Relaxed structures: Ta2VC3

Shear strain was applied to Ta2VC3 between [100] and [010]. The strain is the decrease of the right angle between them, in hundredths of a radian. Indices refer to the conventional cell of the ordered crystal (C2/c). On the cubic axes of the simpler crystal in which V and Ta aren't told apart, [010] is of the type <110> and [100] is of the type <211>. Only the atoms relaxed in the strained cells.

Ta2VC3 (C2/c), +1.12% shear strain between [100] and [010], relaxed in r2SCAN (VASP):
{"group": "P-1", "cell": {"a": 5.351, "b": 5.359, "c": 5.365, "alpha": 70.71, "beta": 80.67, "gamma": 60.59}, "sites": [["C", "1e", 0.5, 0.5, 0], ["C", "1f", 0.5, 0, 0.5], ["C", "2i", 0.1623, 0.6611, 0.5015], ["C", "2i", 0.1631, 0.1755, 0.9991], ["Ta", "2i", 0.1713, 0.9135, 0.7502], ["Ta", "2i", 0.4971, 0.7513, 0.2502], ["V", "2i", 0.1438, 0.4298, 0.2482]]}

Ta2VC3 (C2/c), +1.12% shear strain between [100] and [010], relaxed in PBEsol (GPAW):
{"group": "P-1", "cell": {"a": 5.319, "b": 5.327, "c": 5.338, "alpha": 70.66, "beta": 80.64, "gamma": 60.59}, "sites": [["C", "1e", 0.5, 0.5, 0], ["C", "1f", 0.5, 0, 0.5], ["C", "2i", 0.1616, 0.6604, 0.5017], ["C", "2i", 0.1629, 0.1763, 0.9991], ["Ta", "2i", 0.1689, 0.9154, 0.7505], ["Ta", "2i", 0.4985, 0.7504, 0.25], ["V", "2i", 0.1517, 0.4257, 0.2452]]}

Ta2VC3 (C2/c), +2.25% shear strain between [100] and [010], relaxed in r2SCAN (VASP):
{"group": "P-1", "cell": {"a": 5.325, "b": 5.36, "c": 5.365, "alpha": 70.71, "beta": 80.81, "gamma": 61.08}, "sites": [["C", "1e", 0.5, 0.5, 0], ["C", "1f", 0.5, 0, 0.5], ["C", "2i", 0.1618, 0.661, 0.5019], ["C", "2i", 0.1636, 0.175, 0.9995], ["Ta", "2i", 0.1713, 0.9131, 0.7504], ["Ta", "2i", 0.4973, 0.7509, 0.2505], ["V", "2i", 0.144, 0.4308, 0.2455]]}

Ta2VC3 (C2/c), +2.25% shear strain between [100] and [010], relaxed in PBEsol (GPAW):
{"group": "P-1", "cell": {"a": 5.293, "b": 5.327, "c": 5.338, "alpha": 70.66, "beta": 80.78, "gamma": 61.08}, "sites": [["C", "1e", 0.5, 0.5, 0], ["C", "1f", 0.5, 0, 0.5], ["C", "2i", 0.1609, 0.6603, 0.5021], ["C", "2i", 0.1634, 0.1757, 0.9994], ["Ta", "2i", 0.1686, 0.9152, 0.7507], ["Ta", "2i", 0.4989, 0.7498, 0.2502], ["V", "2i", 0.1527, 0.427, 0.242]]}

Ta2VC3 (C2/c), +3.38% shear strain between [100] and [010], relaxed in r2SCAN (VASP):
{"group": "P-1", "cell": {"a": 5.299, "b": 5.36, "c": 5.365, "alpha": 70.71, "beta": 80.95, "gamma": 61.57}, "sites": [["C", "1e", 0.5, 0.5, 0], ["C", "1f", 0.5, 0, 0.5], ["C", "2i", 0.161, 0.6609, 0.5025], ["C", "2i", 0.1643, 0.1737, 0.0002], ["Ta", "2i", 0.1689, 0.9153, 0.7512], ["Ta", "2i", 0.4997, 0.2508, 0.7492], ["V", "2i", 0.1497, 0.4301, 0.2362]]}

Ta2VC3 (C2/c), +3.38% shear strain between [100] and [010], relaxed in PBEsol (GPAW):
{"group": "P-1", "cell": {"a": 5.267, "b": 5.328, "c": 5.338, "alpha": 70.66, "beta": 80.93, "gamma": 61.57}, "sites": [["C", "1e", 0.5, 0.5, 0], ["C", "1f", 0.5, 0, 0.5], ["C", "2i", 0.1603, 0.6601, 0.5024], ["C", "2i", 0.1639, 0.1749, 0.9997], ["Ta", "2i", 0.1684, 0.9149, 0.7508], ["Ta", "2i", 0.4994, 0.7492, 0.2503], ["V", "2i", 0.1537, 0.4283, 0.2386]]}
